Relaxed structures from a DFT study of interstitial Na in RuSi (P213)

They can include metastable forms and reference structures, such as a clean host or a free molecule. Learned potentials proposed many of the starting structures, and made any amorphous part.

A periodic cell (NaRu36Si36, charge +1), relaxed in r2SCAN:
73
Lattice="0 -4.7051 -9.4102 -9.4102 0 4.7051 -4.7051 9.4102 0" pbc="T T T"
Ru -5.247 2.843 -7.556
Si -2.769 -2.795 -7.453
Si -5.047 -4.349 -6.686
Ru -7.456 -0.492 -6.607
Si -5.129 0.376 -6.611
Si -5.108 5.069 -6.607
Ru -7.58 4.115 -6.498
Ru -2.891 -0.548 -6.4
Ru -6.277 -3.003 -5.297
Ru -1.766 -2.944 -5.253
Ru -11.167 1.77 -5.283
Ru -6.469 1.794 -5.226
Na -8.489 -2.256 -5.113
Si -4.195 -1.993 -5.057
Si -4.274 2.743 -5.073
Si -8.949 2.781 -5.076
Si -6.596 -0.435 -4.318
Si -11.299 4.249 -4.3
Si -6.591 4.249 -4.29
Si -1.909 -0.413 -4.216
Ru -8.823 0.541 -4.184
Ru -4.146 0.532 -4.12
Ru -13.533 5.043 -4.071
Ru -8.776 5.199 -4.103
Ru -4.123 5.231 -4.112
Si -11.467 -0.104 -3.82
Ru -5.266 -1.854 -2.907
Ru -10.03 -1.804 -2.919
Ru -9.967 2.855 -2.89
Ru -5.241 2.875 -2.883
Ru -5.227 7.587 -2.906
Si -7.436 1.908 -2.757
Si -2.767 1.909 -2.779
Si -7.433 6.608 -2.769
Si -7.476 -2.85 -2.745
Si -12.229 1.99 -2.682
Si -9.774 0.41 -1.889
Si -5.113 0.358 -1.927
Si -9.807 5.069 -1.926
Si -5.128 5.092 -1.923
Ru -7.621 -0.595 -1.803
Ru -2.899 -0.614 -1.811
Ru -7.581 4.098 -1.779
Ru -12.298 4.12 -1.725
Ru -2.926 4.131 -1.74
Ru -1.829 1.661 -0.591
Ru -11.2 6.476 -0.556
Ru -6.477 6.482 -0.565
Ru -6.473 1.75 -0.549
Ru -11.184 1.772 -0.507
Si -8.998 7.464 -0.454
Si -8.982 -1.976 -0.408
Si -4.277 2.708 -0.429
Si -8.969 2.752 -0.409
Si -4.283 7.475 -0.41
Si -6.646 -0.443 0.398
Si -11.327 4.29 0.44
Si -6.587 4.27 0.409
Si -6.604 8.909 0.416
Ru -4.105 0.503 0.537
Ru -8.81 5.278 0.475
Ru -8.832 0.564 0.593
Ru -4.173 5.284 0.591
Ru -5.178 2.86 1.762
Ru -9.95 2.957 1.804
Ru -9.941 7.596 1.769
Si -7.372 1.931 1.91
Si -12.164 6.63 1.934
Si -7.4 6.618 1.918
Si -9.562 5.386 2.638
Si -9.771 0.359 2.815
Ru -12.257 8.82 2.896
Si -10.28 3.723 3.992

A periodic cell (NaRu36Si36, charge -1), relaxed in r2SCAN:
73
Lattice="0 -4.7051 -9.4102 -9.4102 0 4.7051 -4.7051 9.4102 0" pbc="T T T"
Si -2.758 -2.779 -7.476
Ru -5.264 2.837 -7.54
Si -5.048 -4.351 -6.704
Ru -7.454 -0.501 -6.601
Si -5.147 0.375 -6.618
Si -5.103 5.079 -6.604
Ru -7.58 4.12 -6.489
Ru -2.922 -0.528 -6.404
Ru -6.27 -3.023 -5.292
Ru -1.777 -2.939 -5.265
Ru -11.151 1.787 -5.268
Ru -6.473 1.79 -5.221
Na -8.495 -2.301 -5.126
Si -4.194 -2.005 -5.069
Si -4.28 2.744 -5.067
Si -8.944 2.783 -5.071
Si -6.599 -0.445 -4.317
Si -11.303 4.218 -4.332
Si -6.587 4.258 -4.289
Si -1.919 -0.406 -4.227
Ru -8.816 0.547 -4.181
Ru -4.149 0.536 -4.105
Ru -13.52 4.995 -4.051
Ru -8.774 5.19 -4.1
Ru -4.119 5.249 -4.114
Si -11.488 -0.085 -3.82
Ru -5.261 -1.866 -2.915
Ru -10.029 -1.754 -2.908
Ru -9.969 2.857 -2.878
Ru -5.239 2.885 -2.882
Ru -5.238 7.591 -2.919
Si -7.481 -2.849 -2.751
Si -7.428 1.904 -2.751
Si -2.773 1.925 -2.778
Si -7.432 6.602 -2.771
Si -12.237 1.99 -2.672
Si -5.122 0.344 -1.918
Si -9.761 0.421 -1.876
Si -9.805 5.066 -1.924
Si -5.115 5.108 -1.922
Ru -7.589 -0.586 -1.804
Ru -2.905 -0.628 -1.814
Ru -7.575 4.095 -1.779
Ru -12.304 4.116 -1.708
Ru -2.92 4.152 -1.722
Ru -1.84 1.649 -0.616
Ru -11.193 6.473 -0.56
Ru -6.476 6.487 -0.567
Ru -11.191 1.781 -0.505
Ru -6.472 1.754 -0.542
Si -8.99 7.45 -0.46
Si -8.991 -1.961 -0.426
Si -4.268 2.701 -0.438
Si -8.973 2.76 -0.396
Si -4.274 7.503 -0.405
Si -6.648 -0.443 0.415
Si -6.576 4.271 0.41
Si -6.591 8.915 0.41
Ru -4.103 0.497 0.532
Si -11.331 4.295 0.452
Ru -8.805 5.259 0.475
Ru -8.847 0.564 0.581
Ru -4.194 5.306 0.588
Ru -5.17 2.852 1.751
Ru -9.955 2.97 1.818
Ru -9.907 7.577 1.753
Si -7.361 1.915 1.907
Si -12.143 6.629 1.936
Si -7.423 6.624 1.926
Si -9.574 5.367 2.645
Si -9.774 0.349 2.813
Ru -12.258 8.829 2.843
Si -10.278 3.706 4.029

A periodic cell (NaRu36Si36, atomic moments summing to 1 μB), relaxed in r2SCAN:
73
Lattice="0 -4.7051 -9.4102 -9.4102 0 4.7051 -4.7051 9.4102 0" pbc="T T T"
Ru -5.277 2.953 -7.691
Si -2.741 -2.705 -7.496
Si -5.104 0.471 -6.671
Si -5.125 -4.21 -6.649
Ru -7.585 -0.418 -6.576
Si -5.105 5.154 -6.644
Ru -2.892 -0.528 -6.481
Ru -7.595 4.204 -6.517
Ru -6.514 -2.629 -5.385
Ru -1.727 -2.863 -5.32
Ru -6.454 1.864 -5.293
Ru -11.127 1.806 -5.237
Si -4.269 -1.914 -5.099
Si -8.951 -1.813 -5.133
Si -8.944 2.821 -5.073
Si -4.26 2.791 -5.108
Si -6.501 4.315 -4.354
Si -11.303 -0.388 -4.318
Si -6.568 -0.369 -4.329
Si -1.95 -0.39 -4.273
Ru -8.759 0.589 -4.161
Na -10.847 4.765 -4.21
Ru -4.12 5.282 -4.156
Ru -8.891 -4.004 -4.122
Ru -4.137 0.592 -4.139
Ru -8.59 5.307 -4.134
Si -12.547 3.349 -4.01
Ru -5.266 7.624 -2.98
Ru -5.211 -1.794 -2.87
Ru -9.952 -1.697 -2.905
Ru -5.233 2.911 -2.911
Si -7.447 -2.67 -2.819
Si -7.444 1.971 -2.753
Si -2.745 1.981 -2.755
Ru -9.853 2.843 -2.807
Si -7.476 6.743 -2.755
Si -11.975 1.698 -2.586
Si -5.142 5.084 -1.962
Si -5.09 0.429 -1.933
Si -9.714 0.47 -1.906
Si -9.721 5.129 -1.892
Ru -7.548 -0.516 -1.785
Ru -2.859 -0.47 -1.777
Ru -12.299 4.11 -1.79
Ru -2.883 4.207 -1.803
Ru -7.548 4.157 -1.745
Si -4.517 7.297 -0.806
Ru -6.45 1.814 -0.558
Ru -11.209 6.506 -0.58
Ru -6.587 6.499 -0.581
Ru -11.158 1.79 -0.453
Ru -1.772 1.88 -0.548
Si -8.944 -1.914 -0.449
Si -8.947 2.785 -0.394
Si -4.25 2.808 -0.428
Si -9.008 7.523 -0.433
Si -6.619 -0.376 0.431
Si -11.315 4.314 0.423
Si -6.653 4.327 0.435
Si -6.636 9.085 0.422
Ru -8.874 5.305 0.536
Ru -4.094 5.343 0.539
Ru -8.802 0.589 0.584
Ru -4.123 0.606 0.568
Ru -5.228 2.998 1.734
Ru -9.937 2.949 1.809
Ru -9.962 7.657 1.79
Si -7.449 2.033 1.883
Si -12.121 6.653 1.926
Si -7.497 6.706 1.915
Si -9.793 5.162 2.747
Si -9.801 0.463 2.778
Ru -12.342 8.833 2.956

A periodic cell (NaRu36Si36, charge +1), relaxed in r2SCAN:
73
Lattice="0 -4.7051 -9.4102 -9.4102 0 4.7051 -4.7051 9.4102 0" pbc="T T T"
Na -2.358 -0.523 -8.513
Ru -5.301 2.944 -7.582
Si -2.83 1.909 -7.458
Si -2.761 -2.815 -7.341
Si -5.108 -4.254 -6.65
Si -5.136 0.396 -6.621
Si -5.119 5.112 -6.565
Ru -7.623 -0.568 -6.488
Ru -7.643 4.159 -6.468
Ru -2.949 -0.585 -6.254
Ru -11.16 1.747 -5.313
Ru -6.539 1.78 -5.264
Ru -1.831 -2.964 -5.159
Ru -6.497 -2.936 -5.221
Si -8.971 2.758 -5.052
Si -4.341 2.772 -5.097
Si -4.327 -1.982 -5.046
Si -8.713 -2.076 -4.856
Si -6.617 -0.4 -4.257
Si -11.336 4.227 -4.3
Si -6.692 4.261 -4.254
Si -1.964 -0.371 -4.157
Ru -8.814 -4.239 -4.102
Ru -8.841 0.482 -4.102
Ru -4.211 0.588 -4.087
Ru -8.893 5.232 -4.094
Ru -4.18 5.258 -4.125
Ru -5.293 -1.811 -2.871
Ru -9.999 2.844 -2.896
Ru -5.333 2.899 -2.908
Ru -5.273 7.621 -2.885
Ru -9.903 -1.927 -2.756
Si -2.789 1.933 -2.774
Si -7.504 6.671 -2.769
Si -7.491 -2.809 -2.669
Si -7.502 1.917 -2.714
Si -9.86 0.35 -1.888
Si -5.148 0.424 -1.897
Si -9.864 5.071 -1.912
Si -5.201 5.125 -1.932
Ru -2.917 -0.512 -1.789
Ru -12.322 4.116 -1.763
Ru -7.635 4.137 -1.782
Ru -3.015 4.117 -1.845
Ru -7.609 -0.56 -1.732
Ru -1.701 1.793 -0.565
Ru -6.567 6.552 -0.578
Ru -11.244 1.782 -0.526
Ru -6.519 1.801 -0.516
Ru -11.218 6.481 -0.521
Si -9.025 7.526 -0.45
Si -9.025 -1.948 -0.381
Si -9.028 2.767 -0.434
Si -4.364 2.826 -0.397
Si -4.331 7.517 -0.411
Si -6.684 -0.382 0.439
Si -11.397 4.283 0.419
Si -6.624 4.29 0.408
Si -6.634 9.008 0.421
Ru -8.816 5.307 0.48
Ru -4.37 5.366 0.526
Ru -8.883 0.594 0.589
Ru -4.096 0.621 0.556
Ru -5.275 2.88 1.849
Ru -9.985 2.984 1.768
Ru -9.951 7.688 1.762
Si -12.192 6.652 1.936
Si -7.431 6.699 1.892
Si -7.479 1.946 1.952
Si -9.563 5.532 2.571
Si -9.815 0.4 2.782
Ru -12.312 8.85 2.903
Si -10.376 4 3.875

A periodic cell (NaRu36Si36, charge +1), relaxed in r2SCAN:
73
Lattice="0 -4.7051 -9.4102 -9.4102 0 4.7051 -4.7051 9.4102 0" pbc="T T T"
Si -2.031 -0.441 -8.936
Ru -5.288 2.922 -7.64
Si -2.838 -2.78 -7.463
Si -5.151 -4.365 -6.63
Si -5.133 0.399 -6.632
Si -5.13 5.091 -6.639
Ru -2.933 -0.565 -6.479
Ru -7.647 4.107 -6.503
Ru -7.645 -0.584 -6.415
Ru -6.431 -2.961 -5.257
Ru -1.835 -2.982 -5.286
Ru -6.519 1.764 -5.277
Ru -11.2 1.733 -5.215
Si -4.271 -1.968 -5.112
Si -9.018 2.746 -5.109
Si -4.304 2.733 -5.137
Si -9.248 -1.704 -4.962
Si -1.95 -0.497 -4.28
Si -6.639 -0.43 -4.258
Si -6.657 4.25 -4.312
Si -11.342 4.253 -4.254
Ru -8.852 -4.091 -4.162
Ru -4.144 5.181 -4.207
Ru -4.164 0.52 -4.148
Ru -8.862 0.551 -4.098
Ru -8.857 5.219 -4.14
Ru -5.254 7.417 -2.997
Ru -5.312 -1.867 -2.928
Ru -9.978 2.866 -2.888
Ru -5.274 2.884 -2.946
Ru -10.007 -1.796 -2.81
Si -12.192 1.908 -2.754
Si -7.472 1.948 -2.804
Si -7.501 6.639 -2.793
Si -7.492 -2.806 -2.73
Si -2.829 1.915 -2.71
Si -5.2 0.349 -1.979
Si -9.835 5.092 -1.951
Si -5.143 5.104 -1.989
Na -0.849 0.129 -1.906
Si -9.814 0.388 -1.871
Ru -7.604 -0.591 -1.759
Ru -3.101 -0.609 -1.763
Ru -12.318 4.11 -1.82
Ru -7.614 4.143 -1.822
Ru -2.951 4.16 -1.792
Ru -6.487 1.795 -0.644
Ru -6.532 6.527 -0.574
Ru -11.226 1.747 -0.524
Si -9.12 2.795 -0.508
Ru -11.193 6.43 -0.548
Si -8.998 -2.006 -0.433
Ru -1.954 1.867 -0.426
Si -4.286 2.737 -0.41
Si -9.027 7.39 -0.37
Si -4.319 7.452 -0.445
Si -6.499 4.395 0.288
Si -6.628 -0.424 0.44
Si -11.373 4.238 0.405
Si -6.744 9.005 0.451
Ru -4.248 0.512 0.603
Ru -8.784 0.593 0.571
Ru -8.815 5.162 0.578
Ru -4.185 5.273 0.558
Si -7.534 2.497 1.312
Ru -5.296 2.913 1.771
Ru -9.983 7.509 1.815
Ru -10.006 2.894 1.867
Si -12.2 6.545 1.937
Si -7.492 6.628 1.933
Si -9.856 5.122 2.775
Ru -12.248 8.726 2.944
Si -8.4 1.416 3.032

A periodic cell (NaRu36Si36, charge -1), relaxed in r2SCAN:
73
Lattice="0 -4.7051 -9.4102 -9.4102 0 4.7051 -4.7051 9.4102 0" pbc="T T T"
Ru -5.225 2.897 -7.689
Si -2.76 -2.758 -7.501
Si -5.042 -4.381 -6.672
Si -5.126 0.381 -6.706
Si -5.111 5.1 -6.696
Ru -7.568 4.102 -6.553
Ru -2.904 -0.57 -6.463
Ru -6.419 1.83 -5.387
Ru -6.435 -3.193 -5.315
Ru -1.772 -2.948 -5.306
Ru -11.183 1.757 -5.274
Si -8.992 -1.903 -5.18
Si -4.222 -2.082 -5.121
Si -8.971 2.753 -5.116
Si -4.251 2.766 -5.131
Na -6.541 -0.933 -4.762
Si -6.583 4.252 -4.356
Si -11.317 -0.431 -4.313
Si -1.909 -0.441 -4.284
Si -11.409 4.166 -4.315
Ru -8.847 -4.135 -4.197
Ru -8.754 5.156 -4.157
Ru -4.157 5.211 -4.162
Ru -4.121 0.543 -4.087
Ru -8.809 0.583 -4.116
Si -6.356 0.784 -3.366
Ru -5.252 7.553 -2.953
Ru -9.956 -1.795 -2.924
Ru -10.028 2.903 -2.88
Ru -5.325 2.874 -2.905
Si -7.418 -2.787 -2.819
Ru -5.145 -1.904 -2.846
Si -12.216 1.918 -2.751
Si -2.777 1.927 -2.755
Si -7.454 6.592 -2.765
Si -7.877 2.063 -2.453
Si -9.823 5.134 -1.952
Si -9.849 0.362 -1.915
Si -5.131 5.09 -1.942
Ru -7.572 -0.574 -1.787
Ru -2.789 -0.592 -1.788
Ru -2.939 4.128 -1.801
Ru -12.33 4.156 -1.811
Si -4.933 0.236 -1.676
Ru -7.61 4.175 -1.74
Ru -11.231 1.77 -0.561
Ru -1.786 1.799 -0.559
Ru -11.242 6.486 -0.568
Ru -6.473 6.46 -0.558
Ru -6.462 1.75 -0.537
Si -4.278 7.419 -0.457
Si -8.992 -1.986 -0.434
Si -4.263 2.736 -0.388
Si -8.985 7.433 -0.442
Si -9.054 2.819 -0.346
Si -6.658 -0.456 0.438
Si -11.365 4.286 0.385
Si -6.58 8.994 0.408
Ru -8.842 0.563 0.542
Si -6.633 4.269 0.461
Ru -8.932 5.264 0.465
Ru -4.096 0.476 0.555
Ru -4.111 5.227 0.551
Ru -10.036 2.907 1.775
Ru -5.179 2.851 1.808
Ru -9.969 7.572 1.775
Si -7.43 1.929 1.93
Si -12.177 6.588 1.918
Si -7.457 6.598 1.85
Ru -7.707 4.198 2.643
Si -9.809 0.391 2.747
Si -9.858 5.116 2.722
Ru -12.339 8.774 2.872

A periodic cell (NaRu36Si36, charge -1), relaxed in r2SCAN:
73
Lattice="0 -4.7051 -9.4102 -9.4102 0 4.7051 -4.7051 9.4102 0" pbc="T T T"
Si -2.024 -0.447 -8.935
Ru -5.285 2.91 -7.625
Si -2.854 -2.781 -7.454
Si -5.128 5.098 -6.665
Si -5.158 -4.379 -6.609
Si -5.15 0.374 -6.621
Ru -2.939 -0.579 -6.467
Ru -7.648 4.089 -6.494
Ru -7.684 -0.613 -6.366
Ru -1.832 -2.996 -5.295
Ru -6.53 1.749 -5.267
Ru -6.404 -2.963 -5.199
Ru -11.212 1.721 -5.216
Si -4.3 2.718 -5.151
Si -4.263 -1.972 -5.094
Si -9.019 2.712 -5.111
Si -9.25 -1.779 -4.977
Si -1.944 -0.471 -4.255
Si -6.652 4.236 -4.317
Ru -8.85 -4.071 -4.18
Si -6.641 -0.453 -4.228
Si -11.355 4.263 -4.248
Ru -4.136 5.19 -4.215
Ru -8.858 0.528 -4.057
Ru -4.182 0.493 -4.14
Ru -8.843 5.215 -4.142
Ru -5.26 2.876 -2.964
Ru -5.266 7.425 -3.001
Ru -5.294 -1.884 -2.89
Ru -9.998 2.875 -2.905
Ru -10.006 -1.8 -2.806
Si -12.215 1.923 -2.755
Si -7.453 1.931 -2.809
Si -7.491 6.635 -2.79
Si -7.487 -2.816 -2.715
Si -2.86 1.903 -2.691
Si -5.189 0.334 -1.958
Si -9.827 5.093 -1.958
Si -5.161 5.131 -2.035
Na -0.776 0.18 -1.866
Ru -7.6 4.133 -1.857
Ru -3.077 -0.609 -1.759
Si -9.807 0.377 -1.833
Ru -12.324 4.139 -1.824
Ru -2.983 4.169 -1.784
Ru -7.588 -0.605 -1.732
Ru -6.459 1.801 -0.65
Si -9.219 2.808 -0.6
Ru -6.524 6.55 -0.554
Ru -11.293 1.755 -0.537
Ru -11.163 6.411 -0.531
Si -9.006 -2.001 -0.432
Ru -1.99 1.873 -0.407
Si -4.284 2.733 -0.383
Si -8.992 7.371 -0.356
Si -4.306 7.462 -0.444
Si -6.392 4.388 0.174
Si -11.385 4.229 0.411
Si -6.633 -0.398 0.476
Ru -8.782 0.665 0.535
Si -6.744 9.003 0.455
Ru -4.263 0.501 0.626
Ru -8.769 5.075 0.586
Ru -4.183 5.271 0.57
Si -7.683 2.748 1.14
Ru -5.35 2.916 1.783
Ru -9.963 7.476 1.819
Ru -10.061 2.898 1.888
Si -12.204 6.556 1.941
Si -7.486 6.609 1.933
Si -9.868 5.107 2.801
Si -8.234 1.48 2.9
Ru -12.222 8.736 2.947

A periodic cell (NaRu36Si36, atomic moments summing to 1 μB), relaxed in r2SCAN:
73
Lattice="0 -4.7051 -9.4102 -9.4102 0 4.7051 -4.7051 9.4102 0" pbc="T T T"
Si -2.03 -0.442 -8.938
Ru -5.288 2.917 -7.637
Si -2.841 -2.778 -7.463
Si -5.152 -4.37 -6.624
Si -5.136 0.401 -6.632
Si -5.131 5.091 -6.648
Ru -2.932 -0.565 -6.477
Ru -7.648 4.101 -6.501
Ru -7.654 -0.581 -6.416
Ru -6.427 -2.955 -5.256
Ru -1.834 -2.986 -5.293
Ru -6.518 1.764 -5.27
Ru -11.199 1.725 -5.216
Si -4.268 -1.969 -5.111
Si -9.02 2.738 -5.106
Si -4.297 2.729 -5.14
Si -9.247 -1.712 -4.968
Si -1.948 -0.492 -4.274
Si -6.642 -0.436 -4.26
Si -6.654 4.244 -4.317
Si -11.343 4.261 -4.252
Ru -8.854 -4.077 -4.167
Ru -4.143 5.18 -4.212
Ru -8.857 0.546 -4.083
Ru -4.169 0.513 -4.147
Ru -8.854 5.219 -4.142
Ru -5.257 7.41 -3.002
Ru -5.313 -1.872 -2.925
Ru -9.983 2.873 -2.89
Ru -5.268 2.883 -2.949
Ru -10.007 -1.792 -2.81
Si -12.197 1.914 -2.753
Si -7.466 1.948 -2.806
Si -7.497 6.635 -2.791
Si -7.493 -2.808 -2.727
Si -2.834 1.913 -2.711
Si -5.202 0.343 -1.978
Si -5.15 5.111 -1.997
Na -0.847 0.128 -1.892
Si -9.808 0.39 -1.857
Si -9.83 5.094 -1.948
Ru -7.6 -0.594 -1.754
Ru -3.103 -0.614 -1.767
Ru -12.319 4.122 -1.822
Ru -7.609 4.142 -1.825
Ru -2.958 4.164 -1.795
Ru -6.477 1.799 -0.648
Ru -6.534 6.533 -0.564
Ru -11.242 1.749 -0.528
Si -9.129 2.795 -0.514
Ru -11.189 6.43 -0.544
Si -9 -2.004 -0.433
Ru -1.965 1.871 -0.423
Si -4.281 2.736 -0.409
Si -9.022 7.39 -0.366
Si -4.319 7.451 -0.447
Si -6.493 4.396 0.278
Si -6.628 -0.421 0.447
Si -11.375 4.238 0.403
Si -6.748 9.003 0.451
Ru -4.252 0.507 0.611
Ru -8.777 0.604 0.565
Ru -8.814 5.157 0.575
Ru -4.184 5.274 0.559
Si -7.538 2.514 1.3
Ru -5.295 2.921 1.767
Ru -9.98 7.502 1.817
Ru -10.016 2.897 1.867
Si -12.205 6.548 1.939
Si -7.488 6.621 1.935
Si -9.857 5.12 2.776
Si -8.388 1.413 3.015
Ru -12.24 8.723 2.952

A periodic cell (NaRu80Si80, charge +1), relaxed in r2SCAN:
161
Lattice="4.7051 9.4102 9.4102 9.4102 -4.7051 9.4102 4.7051 9.4102 -9.4102" pbc="T T T"
Ru 6.495 8.865 -6.519
Si 5.137 7.506 -5.124
Si 7.457 8.99 -4.296
Si 7.461 13.685 -4.28
Ru 5.283 5.28 -4.163
Ru 5.253 9.961 -4.144
Ru 4.129 7.605 -2.911
Ru 8.825 7.624 -2.911
Ru 8.833 12.313 -2.901
Si 6.627 6.661 -2.76
Si 6.625 11.343 -2.77
Si 4.292 5.12 -1.925
Si 8.912 5.115 -1.944
Si 8.958 9.833 -1.946
Si 8.999 14.521 -1.942
Ru 6.479 4.153 -1.785
Ru 6.469 8.853 -1.782
Ru 11.145 8.898 -1.781
Ru 7.586 6.511 -0.556
Ru 7.593 11.201 -0.562
Ru 3.056 1.775 -0.486
Si 5.193 2.768 -0.362
Ru 12.132 6.61 -0.423
Si 5.114 7.458 -0.402
Si 9.788 7.478 -0.392
Si 9.81 12.177 -0.433
Si 7.471 4.291 0.428
Si 12.087 4.324 0.424
Si 7.447 8.997 0.42
Si 7.459 13.708 0.388
Ru 0.585 0.663 0.531
Si 2.783 4.291 0.503
Si 12.092 8.998 0.47
Ru 9.977 14.704 0.528
Ru 9.877 5.247 0.613
Ru 5.268 5.25 0.591
Ru 5.248 9.964 0.576
Ru 9.939 9.987 0.574
Ru 8.857 12.363 1.749
Ru 8.854 17.093 1.734
Ru 4.178 2.892 1.84
Ru 8.835 2.876 1.806
Ru 4.145 7.605 1.8
Ru 8.807 7.616 1.798
Ru 13.518 7.652 1.893
Si 6.658 11.356 1.882
Si 11.333 11.361 1.94
Si 11.355 16.067 1.915
Si 1.958 1.935 1.96
Si 6.655 1.905 1.984
Si 6.625 6.639 1.963
Si 11.286 6.645 1.962
Si 13.694 5.154 2.75
Si 9.021 14.585 2.691
Si 4.299 0.4 2.79
Si 4.317 5.095 2.795
Si 8.965 5.079 2.803
Si 8.998 9.796 2.752
Si 13.706 9.841 2.819
Ru 6.522 4.107 2.938
Ru 11.179 4.144 2.908
Ru 11.169 8.843 2.948
Ru 6.492 8.855 2.945
Ru 11.199 13.577 2.9
Ru 7.663 11.23 4.046
Ru 12.35 1.859 4.083
Ru 12.294 11.198 4.142
Ru 12.316 15.919 4.134
Ru 7.669 1.744 4.181
Ru 2.907 1.776 4.16
Ru 7.615 6.48 4.154
Ru 12.295 6.478 4.162
Si 9.862 2.722 4.304
Si 5.115 2.759 4.306
Si 5.137 7.436 4.285
Si 9.808 7.444 4.298
Si 14.511 7.463 4.3
Si 9.855 12.176 4.268
Si 14.514 12.167 4.294
Si 7.729 13.831 4.892
Si 7.496 4.26 5.133
Si 12.17 4.284 5.117
Si 7.495 9.039 5.148
Si 12.154 8.997 5.137
Si 12.18 13.71 5.101
Si 7.424 -0.429 5.159
Ru 10.081 0.452 5.285
Ru 5.252 0.569 5.268
Ru 5.282 5.2 5.253
Ru 9.967 5.229 5.28
Ru 9.945 9.98 5.275
Ru 14.663 9.969 5.268
Ru 5.346 10.084 5.275
Ru 14.655 14.665 5.276
Si 6.476 12.152 5.869
Ru 4.17 7.467 6.436
Ru 8.879 2.858 6.516
Ru 8.865 7.587 6.494
Ru 13.539 7.611 6.491
Ru 13.498 12.313 6.473
Ru 8.807 12.362 6.47
Ru 8.802 -1.754 6.587
Si 6.657 6.58 6.633
Si 11.333 6.635 6.644
Si 16.046 11.35 6.633
Si 6.576 -2.766 6.714
Si 6.646 1.914 6.662
Si 11.351 1.922 6.675
Si 11.316 11.353 6.65
Si 8.983 0.459 7.501
Si 9.005 5.084 7.478
Si 13.68 5.107 7.467
Si 8.998 9.809 7.469
Si 13.681 9.819 7.46
Ru 6.504 4.116 7.611
Ru 11.199 4.122 7.641
Ru 6.605 8.756 7.646
Ru 11.194 8.846 7.62
Ru 15.882 8.839 7.613
Si 5.904 10.921 7.649
Ru 15.743 13.52 7.641
Ru 11.177 -0.592 7.75
Ru 12.315 6.484 8.844
Ru 12.312 11.194 8.845
Ru 16.997 11.192 8.843
Ru 7.607 1.792 8.887
Ru 12.32 1.771 8.874
Ru 7.658 6.452 8.851
Si 5.095 7.475 8.929
Si 9.819 2.768 9.025
Si 9.835 7.458 9.002
Si 14.515 7.458 8.98
Si 14.486 12.152 9.019
Si 9.552 -1.731 9.125
Si 7.466 4.279 9.829
Si 12.182 4.286 9.842
Si 12.18 8.983 9.812
Si 7.498 8.979 9.862
Ru 9.948 0.579 10.02
Ru 9.987 5.253 9.993
Ru 10.012 9.947 10.016
Ru 14.649 9.953 9.957
Ru 8.842 2.92 11.221
Ru 8.863 7.603 11.213
Ru 13.537 7.597 11.191
Si 16.055 11.381 11.283
Si 11.354 1.936 11.373
Si 11.335 6.623 11.371
Si 13.694 9.824 12.149
Si 9.003 5.117 12.193
Si 13.696 5.085 12.206
Ru 11.204 -0.58 12.342
Ru 15.911 8.866 12.261
Ru 11.206 4.13 12.356
Ru 11.205 8.827 12.352
Ru 12.334 1.751 13.539
Si 14.348 7.53 13.523
Ru 12.298 6.467 13.586
Si 9.812 7.466 13.717
Si 12.175 4.241 14.572
Na 13.344 4.947 16.937
